Relaxed structures: Cu2ZnO4

One point defect at a time was put into Cu2ZnO4: O vacancy (site 1 of 4); O vacancy (site 2 of 4); Cu vacancy (6-fold site). The perfect cell has 28 atoms. Its lattice was held, and the atoms relaxed.

Cu2ZnO4 (R3m), relaxed in r2SCAN:
{"group": "R3m", "cell": {"a": 5.849, "c": 14.351}, "sites": [["Cu", "3a", 0, 0, 0.9984], ["Cu", "9b", 0.1667, 0.3334, 0.2122], ["O", "3a", 0, 0, 0.1265], ["O", "3a", 0, 0, 0.6288], ["O", "9b", 0.0305, 0.5152, 0.1405], ["O", "9b", 0.1797, 0.3594, 0.9488], ["Zn", "3a", 0, 0, 0.3786], ["Zn", "3a", 0, 0, 0.7627]]}

Cu2ZnO4 (R3m), relaxed in PBEsol:
{"group": "R3m", "cell": {"a": 5.845, "c": 14.304}, "sites": [["Cu", "3a", 0, 0, 0.0004], ["Cu", "9b", 0.0004, 0.5002, 0.1211], ["O", "3a", 0, 0, 0.3728], ["O", "3a", 0, 0, 0.8715], ["O", "9b", 0.0238, 0.5119, 0.3838], ["O", "9b", 0.1815, 0.3631, 0.1938], ["Zn", "3a", 0, 0, 0.2378], ["Zn", "3a", 0, 0, 0.6219]]}

Cu2ZnO4 (R3m), relaxed in r2SCAN+rVV10:
{"group": "R3m", "cell": {"a": 5.831, "c": 14.306}, "sites": [["Cu", "3a", 0, 0, 0.9987], ["Cu", "9b", 0.1667, 0.3334, 0.2122], ["O", "3a", 0, 0, 0.1271], ["O", "3a", 0, 0, 0.6283], ["O", "9b", 0.0301, 0.515, 0.1402], ["O", "9b", 0.1793, 0.3585, 0.949], ["Zn", "3a", 0, 0, 0.3785], ["Zn", "3a", 0, 0, 0.7624]]}

A neutral O vacancy (site 1 of 4) in Cu2ZnO4 (R3m), 28-atom cell, relaxed in r2SCAN:
27
Lattice="2.9246 5.0655 0 2.9246 -5.0655 0 2.9246 1.6885 -9.5673" pbc="T T T"
Cu 2.925 1.689 -9.523
O 5.849 0 -9.155
O 4.535 2.618 -8.78
O 7.164 2.618 -8.78
O 5.849 4.895 -8.78
Cu 4.417 -0.827 -7.873
Cu 5.849 1.653 -7.873
Cu 4.356 4.239 -7.873
O 5.849 -1.525 -6.83
O 4.528 0.763 -6.83
O 7.17 0.763 -6.83
Zn 2.925 1.688 -6.189
Zn 5.849 0 -5.467
Cu 2.925 -1.689 -4.251
O 2.925 1.689 -4.265
O 4.523 -0.766 -4.077
O 5.849 1.531 -4.077
O 4.25 4.3 -4.077
Cu 1.463 0.845 -3.055
Cu 4.386 0.845 -3.055
Cu 2.925 3.376 -3.055
O 4.528 -2.614 -2.038
O 2.925 0.163 -2.038
O 4.246 2.451 -2.038
O 5.849 0 -1.803
Zn 2.925 -1.688 -1.428
Zn 2.925 1.688 -0.651

A neutral O vacancy (site 1 of 4) in Cu2ZnO4 (R3m), 28-atom cell, relaxed in PBEsol:
27
Lattice="2.9227 5.0622 0 2.9227 -5.0622 0 2.9227 1.6874 -9.5359" pbc="T T T"
Cu 2.923 1.687 -9.493
O 5.845 0 -9.112
O 4.525 2.613 -8.764
O 7.166 2.613 -8.764
O 5.845 4.899 -8.764
Cu 4.416 -0.825 -7.852
Cu 5.845 1.651 -7.852
Cu 4.352 4.237 -7.852
O 5.845 -1.528 -6.802
O 4.522 0.764 -6.802
O 7.168 0.764 -6.802
Zn 2.923 1.687 -6.164
Zn 5.845 0 -5.452
Cu 2.923 -1.687 -4.223
O 2.923 1.687 -4.232
O 4.517 -0.767 -4.073
O 5.845 1.534 -4.073
O 4.251 4.295 -4.073
Cu 1.461 0.843 -3.043
Cu 4.385 0.843 -3.043
Cu 2.923 3.376 -3.043
O 4.522 -2.611 -2.021
O 2.923 0.159 -2.021
O 4.246 2.452 -2.021
O 5.845 0 -1.81
Zn 2.923 -1.687 -1.422
Zn 2.923 1.687 -0.65

A neutral O vacancy (site 1 of 4) in Cu2ZnO4 (R3m), 28-atom cell, relaxed in r2SCAN+rVV10:
27
Lattice="2.9154 5.0496 0 2.9154 -5.0496 0 2.9154 1.6832 -9.5373" pbc="T T T"
Cu 2.915 1.683 -9.495
O 5.831 0 -9.119
O 4.517 2.608 -8.755
O 7.145 2.608 -8.755
O 5.831 4.884 -8.755
Cu 4.402 -0.825 -7.844
Cu 5.831 1.65 -7.844
Cu 4.344 4.225 -7.844
O 5.831 -1.523 -6.804
O 4.511 0.762 -6.804
O 7.15 0.762 -6.804
Zn 2.915 1.683 -6.164
Zn 5.831 0 -5.449
Cu 2.915 -1.683 -4.26
O 2.915 1.683 -4.244
O 4.507 -0.764 -4.07
O 5.831 1.528 -4.07
O 4.239 4.286 -4.07
Cu 1.458 0.842 -3.046
Cu 4.373 0.842 -3.046
Cu 2.915 3.366 -3.046
O 4.512 -2.605 -2.028
O 2.915 0.16 -2.028
O 4.235 2.445 -2.028
O 5.831 0 -1.805
Zn 2.915 -1.683 -1.42
Zn 2.915 1.683 -0.648

A neutral O vacancy (site 2 of 4) in Cu2ZnO4 (R3m), 28-atom cell, relaxed in r2SCAN:
27
Lattice="2.9246 5.0655 0 2.9246 -5.0655 0 2.9246 1.6885 -9.5673" pbc="T T T"
Cu 2.925 1.689 -9.463
O 5.849 0 -9.036
O 4.501 2.599 -8.82
O 7.197 2.599 -8.82
O 5.849 4.934 -8.82
Cu 4.379 -0.849 -7.817
Cu 5.849 1.697 -7.817
Cu 4.394 4.217 -7.817
O 5.849 -1.519 -6.77
O 4.534 0.76 -6.77
O 7.165 0.76 -6.77
Zn 2.925 1.689 -6.631
O 5.849 3.377 -6.575
Zn 5.849 0 -5.407
Cu 2.925 -1.689 -4.728
O 4.516 -0.769 -4.025
O 5.849 1.539 -4.025
O 4.257 4.296 -4.025
Cu 1.423 0.821 -2.999
Cu 4.426 0.821 -2.999
Cu 2.925 3.423 -2.999
O 4.543 -2.623 -2.079
O 2.925 0.181 -2.079
O 4.23 2.442 -2.079
O 5.849 0 -1.677
Zn 2.925 -1.688 -1.394
Zn 2.925 1.689 -0.657

A neutral O vacancy (site 2 of 4) in Cu2ZnO4 (R3m), 28-atom cell, relaxed in PBEsol:
27
Lattice="2.9227 5.0622 0 2.9227 -5.0622 0 2.9227 1.6874 -9.5359" pbc="T T T"
Cu 2.923 1.687 -9.44
O 5.845 0 -8.994
O 4.492 2.593 -8.796
O 7.199 2.593 -8.796
O 5.845 4.938 -8.796
Cu 4.379 -0.846 -7.792
Cu 5.845 1.693 -7.792
Cu 4.389 4.216 -7.792
O 5.845 -1.517 -6.739
O 4.531 0.759 -6.739
O 7.159 0.759 -6.739
Zn 2.923 1.687 -6.625
O 5.845 3.375 -6.572
Zn 5.845 0 -5.381
Cu 2.923 -1.687 -4.722
O 4.506 -0.773 -4.017
O 5.845 1.547 -4.017
O 4.262 4.289 -4.017
Cu 1.422 0.821 -2.986
Cu 4.423 0.821 -2.986
Cu 2.923 3.42 -2.986
O 4.539 -2.621 -2.061
O 2.923 0.179 -2.061
O 4.229 2.441 -2.061
O 5.845 0 -1.687
Zn 2.923 -1.687 -1.39
Zn 2.923 1.687 -0.648

A neutral O vacancy (site 2 of 4) in Cu2ZnO4 (R3m), 28-atom cell, relaxed in r2SCAN+rVV10:
27
Lattice="2.9154 5.0496 0 2.9154 -5.0496 0 2.9154 1.6832 -9.5373" pbc="T T T"
Cu 2.915 1.683 -9.434
O 5.831 0 -9.001
O 4.485 2.589 -8.798
O 7.177 2.589 -8.798
O 5.831 4.921 -8.798
Cu 4.365 -0.846 -7.793
Cu 5.831 1.692 -7.793
Cu 4.381 4.204 -7.793
O 5.831 -1.516 -6.743
O 4.518 0.758 -6.743
O 7.144 0.758 -6.743
Zn 2.915 1.683 -6.579
O 5.831 3.366 -6.565
Zn 5.831 0 -5.39
Cu 2.915 -1.683 -4.718
O 4.499 -0.769 -4.018
O 5.831 1.538 -4.018
O 4.248 4.28 -4.018
Cu 1.42 0.82 -2.993
Cu 4.411 0.82 -2.993
Cu 2.915 3.41 -2.993
O 4.527 -2.614 -2.071
O 2.915 0.178 -2.071
O 4.219 2.436 -2.071
O 5.831 0 -1.679
Zn 2.915 -1.683 -1.386
Zn 2.915 1.683 -0.655

A neutral Cu vacancy (6-fold site) in Cu2ZnO4 (R3m), 28-atom cell, relaxed in r2SCAN:
27
Lattice="2.9246 5.0655 0 2.9246 -5.0655 0 2.9246 1.6885 -9.5673" pbc="T T T"
O 5.983 -0.077 -9.019
O 4.506 2.605 -8.836
O 7.208 2.593 -8.793
O 5.846 4.926 -8.836
Cu 4.365 -0.829 -7.822
Cu 5.825 1.7 -7.822
Cu 4.367 4.233 -7.818
O 5.802 -1.494 -6.776
O 4.469 0.797 -6.817
O 7.119 0.788 -6.776
O 5.662 3.485 -6.576
Zn 2.854 1.729 -6.07
Zn 5.734 0.066 -5.36
Cu 2.958 -1.708 -4.722
O 4.581 -0.986 -4.185
O 6.069 1.592 -4.185
O 2.876 1.717 -4.131
O 4.336 4.25 -4.095
Cu 1.499 0.841 -3.051
Cu 2.946 3.347 -3.051
O 4.493 -2.594 -1.985
O 5.988 -0.08 -1.956
O 2.767 0.131 -1.906
O 4.194 2.604 -1.906
Zn 2.912 -1.681 -1.396
Zn 3.034 1.625 -0.708
Cu 2.978 5.034 -0.101

A neutral Cu vacancy (6-fold site) in Cu2ZnO4 (R3m), 28-atom cell, relaxed in PBEsol:
27
Lattice="2.9227 5.0622 0 2.9227 -5.0622 0 2.9227 1.6874 -9.5359" pbc="T T T"
O 5.881 -0.021 -8.944
O 4.487 2.618 -8.831
O 7.232 2.574 -8.795
O 5.821 4.929 -8.831
Cu 4.361 -0.828 -7.796
Cu 5.82 1.7 -7.796
Cu 4.363 4.231 -7.797
O 4.452 0.804 -6.761
O 5.819 -1.497 -6.744
O 7.129 0.771 -6.744
O 5.754 3.428 -6.608
Zn 2.849 1.73 -6.042
Zn 5.743 0.059 -5.345
Cu 2.97 -1.715 -4.72
O 4.583 -0.979 -4.168
O 6.062 1.583 -4.168
O 2.863 1.722 -4.11
O 4.354 4.236 -4.11
Cu 1.502 0.839 -3.041
Cu 2.947 3.342 -3.041
O 4.473 -2.582 -1.953
O 6.017 -0.099 -1.939
O 2.787 0.14 -1.905
O 4.195 2.579 -1.905
Zn 2.888 -1.668 -1.373
Zn 3.003 1.641 -0.696
Cu 2.939 5.053 -0.101

A neutral Cu vacancy (6-fold site) in Cu2ZnO4 (R3m), 28-atom cell, relaxed in r2SCAN+rVV10:
27
Lattice="2.9154 5.0496 0 2.9154 -5.0496 0 2.9154 1.6832 -9.5373" pbc="T T T"
O 5.951 -0.07 -8.985
O 4.489 2.598 -8.816
O 7.193 2.58 -8.769
O 5.825 4.913 -8.816
Cu 4.351 -0.827 -7.798
Cu 5.807 1.695 -7.798
Cu 4.352 4.22 -7.795
O 4.45 0.797 -6.792
O 5.785 -1.49 -6.75
O 7.098 0.785 -6.75
O 5.655 3.468 -6.564
Zn 2.845 1.724 -6.048
Zn 5.712 0.069 -5.341
Cu 2.947 -1.701 -4.709
O 4.559 -0.976 -4.163
O 6.04 1.589 -4.163
O 2.869 1.71 -4.116
O 4.32 4.239 -4.089
Cu 1.495 0.838 -3.041
Cu 2.937 3.336 -3.041
O 4.482 -2.588 -1.971
O 5.968 -0.079 -1.953
O 2.77 0.129 -1.909
O 4.189 2.586 -1.909
Zn 2.903 -1.676 -1.39
Zn 3.029 1.618 -0.705
Cu 2.968 5.019 -0.101
